Relaxed structures: C6Cl4O2

Biaxial strain was applied to C6Cl4O2 in the (001) plane. Positive strain is tensile. The atoms and the rest of the lattice relaxed, so that the only stress is the imposed one.

C6Cl4O2 (P21/c), +3% biaxial strain in the (001) plane, relaxed in HSE06+D3 (VASP):
{"group": "P2_1/c", "cell": {"a": 8.958, "b": 6.013, "c": 8.532, "beta": 107.34}, "sites": [["C", "4e", 0.0058, 0.7029, 0.5908], ["C", "4e", 0.1459, 0.0967, 0.9969], ["C", "4e", 0.1513, 0.5909, 0.5838], ["Cl", "4e", 0.3069, 0.2262, 0.9796], ["Cl", "4e", 0.3202, 0.7153, 0.6887], ["O", "4e", 0.0104, 0.6231, 0.1639]]}

C6Cl4O2 (P21/c), +3% biaxial strain in the (001) plane, relaxed in rVV10 (our DFT code):
{"group": "P2_1/c", "cell": {"a": 8.707, "b": 5.699, "c": 8.516, "beta": 107.94}, "sites": [["C", "4e", 0.0074, 0.7149, 0.5939], ["C", "4e", 0.1502, 0.1007, 0.9938], ["C", "4e", 0.1573, 0.5957, 0.5856], ["Cl", "4e", 0.3184, 0.2341, 0.9711], ["Cl", "4e", 0.3359, 0.7251, 0.6959], ["O", "4e", 0.0131, 0.5979, 0.1663]]}

C6Cl4O2 (P21/c), +3% biaxial strain in the (001) plane, relaxed in r2SCAN+D3(BJ) (our DFT code):
{"group": "P2_1/c", "cell": {"a": 8.769, "b": 5.793, "c": 8.46, "beta": 107.53}, "sites": [["C", "4e", 0.0064, 0.7108, 0.5931], ["C", "4e", 0.1485, 0.0988, 0.9947], ["C", "4e", 0.1547, 0.5941, 0.5852], ["Cl", "4e", 0.3141, 0.23, 0.9732], ["Cl", "4e", 0.3291, 0.7217, 0.6939], ["O", "4e", 0.0112, 0.6073, 0.1653]]}

C6Cl4O2 (P21/c), +4.5% biaxial strain in the (001) plane, relaxed in HSE06+D3 (VASP):
{"group": "P2_1/c", "cell": {"a": 9.089, "b": 6.101, "c": 8.449, "beta": 107.73}, "sites": [["C", "4e", 0.0036, 0.7012, 0.5898], ["C", "4e", 0.1451, 0.093, 0.9989], ["C", "4e", 0.1485, 0.5933, 0.5846], ["Cl", "4e", 0.3054, 0.2185, 0.9841], ["Cl", "4e", 0.314, 0.7205, 0.69], ["O", "4e", 0.0064, 0.6267, 0.1623]]}

C6Cl4O2 (P21/c), +4.5% biaxial strain in the (001) plane, relaxed in rVV10 (our DFT code):
{"group": "P2_1/c", "cell": {"a": 8.835, "b": 5.782, "c": 8.42, "beta": 108.75}, "sites": [["C", "4e", 0.0092, 0.7134, 0.5938], ["C", "4e", 0.1477, 0.1015, 0.9951], ["C", "4e", 0.1565, 0.594, 0.5865], ["Cl", "4e", 0.3129, 0.2361, 0.9737], ["Cl", "4e", 0.3346, 0.7219, 0.697], ["O", "4e", 0.0164, 0.6014, 0.1667]]}

C6Cl4O2 (P21/c), +4.5% biaxial strain in the (001) plane, relaxed in r2SCAN+D3(BJ) (our DFT code):
{"group": "P2_1/c", "cell": {"a": 8.897, "b": 5.878, "c": 8.364, "beta": 108.2}, "sites": [["C", "4e", 0.0076, 0.7093, 0.5928], ["C", "4e", 0.1463, 0.0994, 0.9962], ["C", "4e", 0.1536, 0.5927, 0.5862], ["Cl", "4e", 0.3091, 0.2314, 0.9764], ["Cl", "4e", 0.327, 0.7191, 0.6953], ["O", "4e", 0.0135, 0.6107, 0.1652]]}

C6Cl4O2 (P21/c), +4.5% biaxial strain in the (001) plane, other dimensions held, relaxed in HSE06+D3 (VASP):
{"group": "P2_1/c", "cell": {"a": 9.09, "b": 6.101, "c": 8.766, "beta": 106.6}, "sites": [["C", "4e", 0.0038, 0.6979, 0.5906], ["C", "4e", 0.1441, 0.0929, 0.9956], ["C", "4e", 0.1477, 0.5902, 0.5817], ["Cl", "4e", 0.3036, 0.2182, 0.9779], ["Cl", "4e", 0.3124, 0.7134, 0.6841], ["O", "4e", 0.0068, 0.6329, 0.164]]}

C6Cl4O2 (P21/c), +4.5% biaxial strain in the (001) plane, other dimensions held, relaxed in rVV10 (our DFT code):
{"group": "P2_1/c", "cell": {"a": 8.835, "b": 5.782, "c": 8.763, "beta": 107.06}, "sites": [["C", "4e", 0.0049, 0.7102, 0.5929], ["C", "4e", 0.1487, 0.0982, 0.9944], ["C", "4e", 0.1534, 0.5941, 0.5844], ["Cl", "4e", 0.3158, 0.2293, 0.974], ["Cl", "4e", 0.3273, 0.7217, 0.6926], ["O", "4e", 0.0088, 0.6077, 0.1655]]}

C6Cl4O2 (P21/c), +4.5% biaxial strain in the (001) plane, other dimensions held, relaxed in r2SCAN+D3(BJ) (our DFT code):
{"group": "P2_1/c", "cell": {"a": 8.898, "b": 5.878, "c": 8.693, "beta": 106.85}, "sites": [["C", "4e", 0.005, 0.7061, 0.5926], ["C", "4e", 0.1466, 0.0967, 0.9943], ["C", "4e", 0.1514, 0.5921, 0.5836], ["Cl", "4e", 0.3103, 0.226, 0.9739], ["Cl", "4e", 0.322, 0.7174, 0.69], ["O", "4e", 0.009, 0.617, 0.1652]]}
